Relaxed structures: Zn2SSe

The amount of Li in Zn2SSe was varied, by putting it in place of one Zn atom (next to 3 S and 1 Se) in cells of 36, 16 and 8 atoms. In each cell the atoms and the lattice relaxed.

Li substituting for Zn (next to 3 S and 1 Se) in Zn2SSe (P3m1), 5.56% Li, relaxed in PBE (Quantum ESPRESSO):
{"group": "R3m", "cell": {"a": 11.788, "c": 19.53}, "sites": [["Li", "3a", 0, 0, 0.8822], ["S", "9b", 0.22, 0.44, 0.5133], ["S", "9b", 0.2219, 0.4437, 0.8486], ["S", "9b", 0.2222, 0.4444, 0.1807], ["Se", "3a", 0, 0, 0.0125], ["Se", "3a", 0, 0, 0.3463], ["Se", "3a", 0, 0, 0.68], ["Se", "18c", 0.0012, 0.3338, 0.6791], ["Zn", "3a", 0, 0, 0.2181], ["Zn", "3a", 0, 0, 0.552], ["Zn", "9b", 0.2182, 0.1091, 0.0617], ["Zn", "9b", 0.2212, 0.4425, 0.3952], ["Zn", "9b", 0.2217, 0.4434, 0.0603], ["Zn", "18c", 0.0032, 0.3337, 0.5508]]}

Li substituting for Zn (next to 3 S and 1 Se) in Zn2SSe (P3m1), 12.5% Li, relaxed in PBE (Quantum ESPRESSO):
16
Lattice="-3.9172 0.0029 -6.5362 3.9172 0.0029 -6.5362 3.9172 -6.7766 0.0031" pbc="T T T"
Se 3.917 -4.508 -10.651
Se 1.976 -1.123 -10.662
Zn 0 -2.233 -9.69
Zn 2.001 -5.634 -9.641
S 0 -2.237 -7.384
S 1.971 -5.654 -7.341
S 5.863 -5.654 -7.341
S 3.917 -2.254 -7.314
Zn -1.911 -1.108 -6.664
Zn 1.911 -1.108 -6.664
Zn 3.917 -4.565 -6.643
Li 0 -4.505 -6.649
Se 3.917 -4.53 -4.103
Se 1.941 -1.126 -4.126
Zn 1.916 -5.637 -3.105
Zn 0 -2.286 -3.115

Li substituting for Zn (next to 3 S and 1 Se) in Zn2SSe (P3m1), 25% Li, relaxed in PBE (Quantum ESPRESSO):
8
Lattice="3.883 0 0 -1.9415 3.3628 0 0 0 13.4352" pbc="T T T"
Se 0 2.242 2.548
Zn 1.942 1.121 3.549
S 1.942 1.121 5.907
Zn 0 2.242 6.668
Se 0 2.242 9.147
Zn 1.942 1.121 10.214
S 1.942 1.121 12.438
Li 0 2.242 13.345
